Relaxed structures: NbAl3

Biaxial strain was applied to NbAl3 in the (110) plane. Positive strain is tensile. The atoms and the rest of the lattice relaxed, so that the only stress is the imposed one.

NbAl3 (I4/mmm), relaxed in SCAN+rVV10 (VASP):
{"group": "I4/mmm", "cell": {"a": 3.821, "c": 8.558}, "sites": [["Al", "2b", 0, 0, 0.5], ["Al", "4d", 0, 0.5, 0.25], ["Nb", "2a", 0, 0, 0]]}

NbAl3 (I4/mmm), relaxed in r2SCAN+D3(BJ) (our DFT code):
{"group": "I4/mmm", "cell": {"a": 3.814, "c": 8.529}, "sites": [["Al", "2b", 0, 0, 0.5], ["Al", "4d", 0, 0.5, 0.25], ["Nb", "2a", 0, 0, 0]]}

NbAl3 (I4/mmm), -0.8% biaxial strain in the (110) plane, relaxed in r2SCAN (our DFT code):
{"group": "Fmmm", "cell": {"a": 5.379, "b": 5.434, "c": 8.51}, "sites": [["Al", "4b", 0, 0, 0.5], ["Al", "8f", 0.25, 0.25, 0.25], ["Nb", "4a", 0, 0, 0]]}

NbAl3 (I4/mmm), -0.8% biaxial strain in the (110) plane, relaxed in PBEsol (our DFT code):
{"group": "Fmmm", "cell": {"a": 5.364, "b": 5.419, "c": 8.5}, "sites": [["Al", "4b", 0, 0, 0.5], ["Al", "8f", 0.25, 0.25, 0.25], ["Nb", "4a", 0, 0, 0]]}

NbAl3 (I4/mmm), -0.8% biaxial strain in the (110) plane, relaxed in SCAN+rVV10 (VASP):
{"group": "Fmmm", "cell": {"a": 5.361, "b": 5.417, "c": 8.488}, "sites": [["Al", "4b", 0, 0, 0.5], ["Al", "8f", 0.25, 0.25, 0.25], ["Nb", "4a", 0, 0, 0]]}

NbAl3 (I4/mmm), -0.8% biaxial strain in the (110) plane, relaxed in r2SCAN+D3(BJ) (our DFT code):
{"group": "Fmmm", "cell": {"a": 5.351, "b": 5.405, "c": 8.458}, "sites": [["Al", "4b", 0, 0, 0.5], ["Al", "8f", 0.25, 0.25, 0.25], ["Nb", "4a", 0, 0, 0]]}

NbAl3 (I4/mmm), -0.8% biaxial strain in the (110) plane, relaxed in HSE06 (our DFT code):
{"group": "Fmmm", "cell": {"a": 5.37, "b": 5.425, "c": 8.517}, "sites": [["Al", "4b", 0, 0, 0.5], ["Al", "8f", 0.25, 0.25, 0.25], ["Nb", "4a", 0, 0, 0]]}

NbAl3 (I4/mmm), -0.8% biaxial strain in the (110) plane, relaxed in optB88-vdW (CP2K):
{"group": "Fmmm", "cell": {"a": 5.412, "b": 5.468, "c": 8.61}, "sites": [["Al", "4b", 0, 0, 0.5], ["Al", "8f", 0.25, 0.25, 0.25], ["Nb", "4a", 0, 0, 0]]}

NbAl3 (I4/mmm), -1.6% biaxial strain in the (110) plane, relaxed in r2SCAN (our DFT code):
{"group": "Fmmm", "cell": {"a": 5.335, "b": 5.446, "c": 8.441}, "sites": [["Al", "4b", 0, 0, 0.5], ["Al", "8f", 0.25, 0.25, 0.25], ["Nb", "4a", 0, 0, 0]]}

NbAl3 (I4/mmm), -1.6% biaxial strain in the (110) plane, relaxed in PBEsol (our DFT code):
{"group": "Fmmm", "cell": {"a": 5.321, "b": 5.432, "c": 8.432}, "sites": [["Al", "4b", 0, 0, 0.5], ["Al", "8f", 0.25, 0.25, 0.25], ["Nb", "4a", 0, 0, 0]]}

NbAl3 (I4/mmm), -1.6% biaxial strain in the (110) plane, relaxed in SCAN+rVV10 (VASP):
{"group": "Fmmm", "cell": {"a": 5.318, "b": 5.431, "c": 8.42}, "sites": [["Al", "4b", 0, 0, 0.5], ["Al", "8f", 0.25, 0.25, 0.25], ["Nb", "4a", 0, 0, 0]]}

NbAl3 (I4/mmm), -1.6% biaxial strain in the (110) plane, relaxed in r2SCAN+D3(BJ) (our DFT code):
{"group": "Fmmm", "cell": {"a": 5.308, "b": 5.416, "c": 8.39}, "sites": [["Al", "4b", 0, 0, 0.5], ["Al", "8f", 0.25, 0.25, 0.25], ["Nb", "4a", 0, 0, 0]]}

NbAl3 (I4/mmm), -1.6% biaxial strain in the (110) plane, relaxed in HSE06 (our DFT code):
{"group": "Fmmm", "cell": {"a": 5.327, "b": 5.437, "c": 8.448}, "sites": [["Al", "4b", 0, 0, 0.5], ["Al", "8f", 0.25, 0.25, 0.25], ["Nb", "4a", 0, 0, 0]]}

NbAl3 (I4/mmm), -1.6% biaxial strain in the (110) plane, relaxed in optB88-vdW (CP2K):
{"group": "Fmmm", "cell": {"a": 5.368, "b": 5.482, "c": 8.541}, "sites": [["Al", "4b", 0, 0, 0.5], ["Al", "8f", 0.25, 0.25, 0.25], ["Nb", "4a", 0, 0, 0]]}

NbAl3 (I4/mmm), -2.4% biaxial strain in the (110) plane, relaxed in r2SCAN (our DFT code):
{"group": "Fmmm", "cell": {"a": 5.292, "b": 5.459, "c": 8.372}, "sites": [["Al", "4b", 0, 0, 0.5], ["Al", "8f", 0.25, 0.25, 0.25], ["Nb", "4a", 0, 0, 0]]}

NbAl3 (I4/mmm), -2.4% biaxial strain in the (110) plane, relaxed in PBEsol (our DFT code):
{"group": "Fmmm", "cell": {"a": 5.277, "b": 5.445, "c": 8.363}, "sites": [["Al", "4b", 0, 0, 0.5], ["Al", "8f", 0.25, 0.25, 0.25], ["Nb", "4a", 0, 0, 0]]}

NbAl3 (I4/mmm), -2.4% biaxial strain in the (110) plane, relaxed in LDA (VASP):
{"group": "Fmmm", "cell": {"a": 5.242, "b": 5.41, "c": 8.316}, "sites": [["Al", "4b", 0, 0, 0.5], ["Al", "8f", 0.25, 0.25, 0.25], ["Nb", "4a", 0, 0, 0]]}

NbAl3 (I4/mmm), -2.4% biaxial strain in the (110) plane, relaxed in SCAN+rVV10 (VASP):
{"group": "Fmmm", "cell": {"a": 5.275, "b": 5.446, "c": 8.351}, "sites": [["Al", "4b", 0, 0, 0.5], ["Al", "8f", 0.25, 0.25, 0.25], ["Nb", "4a", 0, 0, 0]]}

NbAl3 (I4/mmm), -2.4% biaxial strain in the (110) plane, relaxed in r2SCAN+D3(BJ) (our DFT code):
{"group": "Fmmm", "cell": {"a": 5.265, "b": 5.429, "c": 8.322}, "sites": [["Al", "4b", 0, 0, 0.5], ["Al", "8f", 0.25, 0.25, 0.25], ["Nb", "4a", 0, 0, 0]]}

NbAl3 (I4/mmm), -2.4% biaxial strain in the (110) plane, relaxed in HSE06 (our DFT code):
{"group": "Fmmm", "cell": {"a": 5.283, "b": 5.45, "c": 8.379}, "sites": [["Al", "4b", 0, 0, 0.5], ["Al", "8f", 0.25, 0.25, 0.25], ["Nb", "4a", 0, 0, 0]]}

NbAl3 (I4/mmm), -2.4% biaxial strain in the (110) plane, relaxed in optB88-vdW (CP2K):
{"group": "Fmmm", "cell": {"a": 5.324, "b": 5.496, "c": 8.472}, "sites": [["Al", "4b", 0, 0, 0.5], ["Al", "8f", 0.25, 0.25, 0.25], ["Nb", "4a", 0, 0, 0]]}

NbAl3 (I4/mmm), -2.4% biaxial strain in the (110) plane, other dimensions held, relaxed in r2SCAN (our DFT code):
{"group": "Fmmm", "cell": {"a": 5.292, "b": 5.422, "c": 8.372}, "sites": [["Al", "4b", 0, 0, 0.5], ["Al", "8f", 0.25, 0.25, 0.25], ["Nb", "4a", 0, 0, 0]]}

NbAl3 (I4/mmm), -2.4% biaxial strain in the (110) plane, other dimensions held, relaxed in PBEsol (our DFT code):
{"group": "Fmmm", "cell": {"a": 5.277, "b": 5.407, "c": 8.363}, "sites": [["Al", "4b", 0, 0, 0.5], ["Al", "8f", 0.25, 0.25, 0.25], ["Nb", "4a", 0, 0, 0]]}

NbAl3 (I4/mmm), -2.4% biaxial strain in the (110) plane, other dimensions held, relaxed in SCAN+rVV10 (VASP):
{"group": "Fmmm", "cell": {"a": 5.275, "b": 5.404, "c": 8.351}, "sites": [["Al", "4b", 0, 0, 0.5], ["Al", "8f", 0.25, 0.25, 0.25], ["Nb", "4a", 0, 0, 0]]}

NbAl3 (I4/mmm), -2.4% biaxial strain in the (110) plane, other dimensions held, relaxed in r2SCAN+D3(BJ) (our DFT code):
{"group": "Fmmm", "cell": {"a": 5.265, "b": 5.394, "c": 8.322}, "sites": [["Al", "4b", 0, 0, 0.5], ["Al", "8f", 0.25, 0.25, 0.25], ["Nb", "4a", 0, 0, 0]]}

NbAl3 (I4/mmm), -2.4% biaxial strain in the (110) plane, other dimensions held, relaxed in HSE06 (our DFT code):
{"group": "Fmmm", "cell": {"a": 5.283, "b": 5.413, "c": 8.379}, "sites": [["Al", "4b", 0, 0, 0.5], ["Al", "8f", 0.25, 0.25, 0.25], ["Nb", "4a", 0, 0, 0]]}

NbAl3 (I4/mmm), -2.4% biaxial strain in the (110) plane, other dimensions held, relaxed in optB88-vdW (CP2K):
{"group": "Fmmm", "cell": {"a": 5.324, "b": 5.455, "c": 8.472}, "sites": [["Al", "4b", 0, 0, 0.5], ["Al", "8f", 0.25, 0.25, 0.25], ["Nb", "4a", 0, 0, 0]]}
